Crystal record: Fe2Mn7 (P-62m)

This crystal was derived from Fe2Ni7 (P-62m) by replacing Ni by Mn.

How was it computed?
r2SCAN: meta-GGA DFT (VASP), gave the structure
PBEsol: plane-wave DFT (VASP), relaxed for itself
PET-OMat-S: machine-learned potential, relaxed for itself

Computing times, on virtual CPUs of a shared AMD EPYC server
Method | k-points | One run
r2SCAN (VASP) | 6×6×14 | 2.5 min on 8 CPUs
PBEsol (VASP) | 6×6×14 | 2.2 min on 2 CPUs
PET-OMat-S | n/a | under 1 s on 1 CPU
One run is the wall time to compute the 9-atom cell from scratch, at fixed geometry with those k-points, plus any analysis of its bands, orbitals and charges, which differs between methods.

The properties listed below are for a state with no moment on Fe or Mn. The formation energy's elemental references include antiferromagnetic fcc Mn. The density of states is a broadened average over interpolated bands, and can be 20% or more from the value at the Fermi level itself.

Where are the atoms?
The crystal is hexagonal (P-62m). Its primitive cell in JSON:
{"lattice_angstrom": [[-3.3269, 0.0, 5.7624], [6.6538, 0.0, 0.0], [0.0, 2.4283, 0.0]], "species": ["Fe", "Fe", "Mn", "Mn", "Mn", "Mn", "Mn", "Mn", "Mn"], "fractional": [[0.3333, 0.6667, 0.0], [0.6667, 0.3333, 0.0], [0.0, 0.0, 0.5], [0.3085, 0.0, 0.0], [0.6915, 0.6915, 0.0], [0.0, 0.3085, 0.0], [0.6379, 0.0, 0.5], [0.3621, 0.3621, 0.5], [0.0, 0.6379, 0.5]]}

What does the calculation predict?
Property | Method and value
Formation energy (eV/atom) | r2SCAN gives 0.570, PBEsol gives −0.003, PET-OMat-S gives 0.014
Volume per atom (Å³) | r2SCAN gives 10.35, PBEsol gives 10.25, PET-OMat-S gives 10.79
Bulk modulus (GPa) | PET-OMat-S gives 166
Density of states at E_F (states/eV per atom) | r2SCAN gives 1.26, PBEsol gives 1.34

It has no band gap in r2SCAN, and the states at the Fermi level are mainly Mn d and Fe d.

What is known of its stability?
At 0 K, PET-OMat-S finds no imaginary vibration in a supercell of 36 atoms. In r2SCAN it is unstable against its elements.